Relaxed structures: Be12Mo

One point defect at a time was put into Be12Mo: Be vacancy (10-fold site); Be vacancy (12-fold site); Be-on-Mo antisite. The perfect cell has 52 atoms. Its lattice was held, and the atoms relaxed.

A neutral Be vacancy (10-fold site) in Be12Mo (I4/mmm), 52-atom cell, relaxed in r2SCAN:
{"group": "C2/m", "cell": {"a": 13.207, "b": 10.193, "c": 8.398, "beta": 129.48}, "sites": [["Be", "2a", 0, 0, 0], ["Be", "2b", 0, 0.5, 0], ["Be", "2c", 0, 0, 0.5], ["Be", "4e", 0.25, 0.25, 0], ["Be", "4f", 0.25, 0.25, 0.5], ["Be", "4i", 0.0001, 0, 0.2508], ["Be", "4i", 0.0021, 0.5, 0.2552], ["Be", "8j", 0.074, 0.1779, 0.6978], ["Be", "8j", 0.0741, 0.3265, 0.9427], ["Be", "8j", 0.0742, 0.1756, 0.2002], ["Be", "8j", 0.0765, 0.3278, 0.4517], ["Be", "8j", 0.1437, 0.3966, 0.7643], ["Be", "8j", 0.1446, 0.3952, 0.2705], ["Be", "8j", 0.1449, 0.1054, 0.0196], ["Be", "8j", 0.1453, 0.1052, 0.5207], ["Be", "8j", 0.2497, 0.2489, 0.2499], ["Mo", "4i", 0.2461, 0, 0.3722], ["Mo", "4i", 0.2495, 0, 0.8766]]}

A neutral Be vacancy (10-fold site) in Be12Mo (I4/mmm), 52-atom cell, relaxed in PBEsol:
{"group": "C2/m", "cell": {"a": 13.159, "b": 10.155, "c": 8.369, "beta": 129.49}, "sites": [["Be", "2a", 0, 0, 0], ["Be", "2b", 0, 0.5, 0], ["Be", "2c", 0, 0, 0.5], ["Be", "4e", 0.25, 0.25, 0], ["Be", "4f", 0.25, 0.25, 0.5], ["Be", "4i", 0.0001, 0, 0.2509], ["Be", "4i", 0.0022, 0.5, 0.2556], ["Be", "8j", 0.074, 0.3265, 0.9424], ["Be", "8j", 0.074, 0.1779, 0.6978], ["Be", "8j", 0.0742, 0.1755, 0.2003], ["Be", "8j", 0.0765, 0.3279, 0.4522], ["Be", "8j", 0.1435, 0.3965, 0.7639], ["Be", "8j", 0.1445, 0.3951, 0.2705], ["Be", "8j", 0.1448, 0.1055, 0.0195], ["Be", "8j", 0.1453, 0.1052, 0.5208], ["Be", "8j", 0.2496, 0.2489, 0.2498], ["Mo", "4i", 0.2459, 0, 0.3721], ["Mo", "4i", 0.2497, 0, 0.8769]]}

A neutral Be vacancy (12-fold site) in Be12Mo (I4/mmm), 52-atom cell, relaxed in r2SCAN:
{"group": "Fmm2", "cell": {"a": 8.398, "b": 14.416, "c": 14.416}, "sites": [["Be", "4a", 0, 0, 0.1066], ["Be", "4a", 0, 0, 0.3954], ["Be", "4a", 0, 0, 0.6038], ["Be", "8b", 0.25, 0.25, 0.1456], ["Be", "8b", 0.25, 0.25, 0.3553], ["Be", "8c", 0, 0.0748, 0.2511], ["Be", "8c", 0, 0.075, 0.7477], ["Be", "8c", 0, 0.0985, 0.9988], ["Be", "8c", 0, 0.1068, 0.4998], ["Be", "8c", 0, 0.2477, 0.9248], ["Be", "8c", 0, 0.2492, 0.0745], ["Be", "8d", 0.2424, 0, 0.3246], ["Be", "8d", 0.2458, 0, 0.6758], ["Be", "16e", 0.1245, 0.1215, 0.8748], ["Be", "16e", 0.1249, 0.1246, 0.1251], ["Be", "16e", 0.125, 0.1257, 0.6243], ["Be", "16e", 0.1259, 0.1253, 0.3758], ["Be", "16e", 0.2463, 0.1745, 0.9993], ["Be", "16e", 0.2496, 0.144, 0.7506], ["Mo", "8c", 0, 0.2477, 0.7499], ["Mo", "8d", 0.2475, 0, 0.5021]]}

A neutral Be vacancy (12-fold site) in Be12Mo (I4/mmm), 52-atom cell, relaxed in PBEsol:
{"group": "Fmm2", "cell": {"a": 8.369, "b": 14.361, "c": 14.361}, "sites": [["Be", "4a", 0, 0, 0.1069], ["Be", "4a", 0, 0, 0.3953], ["Be", "4a", 0, 0, 0.6039], ["Be", "8b", 0.25, 0.25, 0.1455], ["Be", "8b", 0.25, 0.25, 0.3554], ["Be", "8c", 0, 0.0748, 0.2512], ["Be", "8c", 0, 0.0749, 0.7477], ["Be", "8c", 0, 0.0984, 0.9988], ["Be", "8c", 0, 0.1069, 0.4998], ["Be", "8c", 0, 0.2476, 0.9247], ["Be", "8c", 0, 0.2491, 0.0746], ["Be", "8d", 0.2422, 0, 0.3245], ["Be", "8d", 0.2455, 0, 0.6758], ["Be", "16e", 0.1246, 0.1214, 0.8748], ["Be", "16e", 0.1249, 0.1245, 0.1251], ["Be", "16e", 0.125, 0.1257, 0.6243], ["Be", "16e", 0.1259, 0.1253, 0.3758], ["Be", "16e", 0.246, 0.1744, 0.9993], ["Be", "16e", 0.2496, 0.1439, 0.7506], ["Mo", "8c", 0, 0.2475, 0.7499], ["Mo", "8d", 0.2476, 0, 0.5021]]}

A neutral Be-on-Mo antisite in Be12Mo (I4/mmm), 52-atom cell, relaxed in r2SCAN:
{"group": "I4/mmm", "cell": {"a": 10.193, "c": 8.398}, "sites": [["Be", "2a", 0, 0, 0], ["Be", "8h", 0.1739, 0.1739, 0.5], ["Be", "8h", 0.176, 0.176, 0], ["Be", "16k", 0.1745, 0.3255, 0.25], ["Be", "16l", 0.1059, 0.3936, 0], ["Be", "16m", 0.1066, 0.1066, 0.2491], ["Be", "16n", 0, 0.2486, 0.3738], ["Be", "16n", 0, 0.2542, 0.1262], ["Mo", "2b", 0, 0, 0.5], ["Mo", "4d", 0, 0.5, 0.25]]}

A neutral Be-on-Mo antisite in Be12Mo (I4/mmm), 52-atom cell, relaxed in PBEsol:
{"group": "I4/mmm", "cell": {"a": 10.155, "c": 8.369}, "sites": [["Be", "2a", 0, 0, 0], ["Be", "8h", 0.1738, 0.1738, 0.5], ["Be", "8h", 0.1759, 0.1759, 0], ["Be", "16k", 0.1745, 0.3255, 0.25], ["Be", "16l", 0.106, 0.3936, 0], ["Be", "16m", 0.1067, 0.1067, 0.2491], ["Be", "16n", 0, 0.2484, 0.3739], ["Be", "16n", 0, 0.2544, 0.1263], ["Mo", "2b", 0, 0, 0.5], ["Mo", "4d", 0, 0.5, 0.25]]}
